Relaxed structures: LaZr2NiN4

In LaZr2NiN4, one Ni atom in 4 was replaced by Co or Zn. All runs used one cell of 32 atoms, in which the atoms and the lattice relaxed.

LaZr2NiN4 (Cmcm), relaxed in r2SCAN:
{"group": "Cmcm", "cell": {"a": 3.285, "b": 11.103, "c": 11.149}, "sites": [["La", "4c", 0, 0.1043, 0.25], ["N", "4a", 0, 0, 0], ["N", "4c", 0, 0.4359, 0.25], ["N", "8f", 0, 0.2656, 0.6103], ["Ni", "4c", 0, 0.1588, 0.75], ["Zr", "8f", 0, 0.3664, 0.0551]]}

LaZr2NiN4 (Cmcm), relaxed in PBEsol:
{"group": "Cmcm", "cell": {"a": 3.259, "b": 11.023, "c": 11.048}, "sites": [["La", "4c", 0, 0.1049, 0.25], ["N", "4a", 0, 0, 0], ["N", "4c", 0, 0.436, 0.25], ["N", "8f", 0, 0.2661, 0.6114], ["Ni", "4c", 0, 0.1587, 0.75], ["Zr", "8f", 0, 0.3668, 0.0545]]}

Co substituting for Ni in LaZr2NiN4 (Cmcm), 1 in 4, spin-polarized, relaxed in PBEsol:
32
Lattice="1.6284 5.5162 0 -6.5139 0.0001 0 3.2569 0 11.04" pbc="T T T"
N -3.257 0.003 0.008
Zr -3.246 4.045 0.585
Zr -0.011 4.048 0.587
N -1.628 2.574 1.224
N -4.885 2.598 1.258
La -3.247 1.129 2.76
La -0.012 1.172 2.76
Ni -1.642 3.756 2.76
Co 1.639 3.768 2.76
N -3.29 4.795 2.76
N 0.033 4.777 2.76
N -1.628 2.574 4.296
N 1.629 2.598 4.262
Zr -3.246 4.045 4.935
Zr -0.011 4.048 4.933
N -3.257 0.003 5.512
N 0 0.003 5.526
Zr -1.626 1.472 6.129
Zr 1.626 1.467 6.132
N -3.259 2.938 6.748
N 0.002 2.94 6.749
N -1.628 0.704 8.294
N 1.629 0.703 8.266
Ni -3.257 1.758 8.279
Ni 0 1.758 8.281
La -1.628 4.366 8.288
La 1.629 4.366 8.271
N -0.002 2.938 9.812
N 3.259 2.94 9.811
Zr -1.631 1.467 10.428
Zr 1.631 1.472 10.431
N -3.257 0.003 11.034

Co substituting for Ni in LaZr2NiN4 (Cmcm), 1 in 4, spin-polarized, relaxed in r2SCAN (second run):
32
Lattice="1.6508 5.5453 0 -6.6029 -0.0001 0 3.3015 0 11.1642" pbc="T T T"
N -3.304 0.003 0.01
N 0.002 0.004 0.003
Zr -3.281 4.057 0.592
Zr -0.019 4.059 0.591
N -4.954 2.637 1.233
N -1.648 2.607 1.207
La -3.291 1.101 2.791
La -0.014 1.151 2.791
Ni -1.662 3.741 2.791
Co 1.66 3.768 2.791
N -3.322 4.844 2.791
N 0.02 4.827 2.791
N 1.649 2.637 4.349
N -1.648 2.607 4.375
Zr -3.281 4.057 4.99
Zr -0.019 4.059 4.991
N -3.304 0.003 5.572
N 0.002 0.004 5.579
Zr -1.647 1.487 6.214
Zr 1.648 1.48 6.223
N -3.305 2.944 6.807
N 0.004 2.948 6.809
N -1.651 0.682 8.383
N 1.651 0.682 8.363
Ni -3.302 1.782 8.373
Ni 0 1.782 8.374
La -1.651 4.41 8.388
La 1.65 4.41 8.358
N -0.003 2.944 9.939
N 3.305 2.948 9.937
Zr -1.653 1.48 10.524
Zr 1.654 1.487 10.533

Zn substituting for Ni in LaZr2NiN4 (Cmcm), 1 in 4, relaxed in r2SCAN:
32
Lattice="1.6538 5.5433 0 -6.6157 0.0002 0 3.3079 -0.0001 11.1814" pbc="T T T"
N -4.958 5.539 0.003
N -1.659 5.539 0.005
Zr -3.269 4.06 0.585
Zr -0.034 4.064 0.581
N -4.968 2.626 1.212
N -1.653 2.599 1.202
La -3.296 1.11 2.795
La -0.02 1.176 2.795
Ni -1.651 3.734 2.795
Zn 1.664 3.767 2.795
N -3.305 4.871 2.795
N 0.002 4.861 2.795
N -1.653 2.599 4.389
N 1.647 2.625 4.378
Zr -3.269 4.06 5.006
Zr -0.034 4.064 5.009
N -1.659 5.539 5.585
N 1.657 5.539 5.588
Zr -1.65 1.492 6.224
Zr 1.648 1.478 6.241
N -3.311 2.943 6.824
N 0.003 2.948 6.827
N -1.654 0.694 8.393
N 1.653 0.694 8.379
Ni -3.308 1.758 8.385
Ni 0 1.758 8.387
La -1.654 4.391 8.413
La 1.653 4.391 8.36
N -0.003 2.943 9.948
N 3.311 2.948 9.945
Zr -1.66 1.478 10.531
Zr 1.658 1.492 10.548

Zn substituting for Ni in LaZr2NiN4 (Cmcm), 1 in 4, relaxed in PBEsol:
32
Lattice="1.6405 5.5042 0 -6.5626 0.0002 0 3.2813 -0.0001 11.0782" pbc="T T T"
N -4.918 5.496 0.006
N -1.645 5.503 0.003
Zr -3.247 4.037 0.573
Zr -0.032 4.039 0.57
N -4.927 2.595 1.208
N -1.639 2.572 1.207
La -3.269 1.122 2.77
La -0.019 1.172 2.77
Ni -1.639 3.721 2.77
Zn 1.649 3.75 2.77
N -3.269 4.843 2.77
N -0.008 4.834 2.77
N -1.639 2.572 4.332
N 1.635 2.595 4.331
Zr -3.247 4.037 4.966
Zr -0.032 4.039 4.969
N -1.645 5.503 5.536
N 1.644 5.496 5.533
Zr -1.638 1.475 6.159
Zr 1.636 1.463 6.177
N -3.284 2.926 6.774
N 0.003 2.931 6.777
N -1.641 0.686 8.312
N 1.64 0.686 8.306
Ni -3.282 1.744 8.309
Ni 0 1.743 8.308
La -1.641 4.351 8.329
La 1.64 4.351 8.288
N -0.003 2.926 9.843
N 3.284 2.931 9.841
Zr -1.645 1.463 10.44
Zr 1.643 1.475 10.459
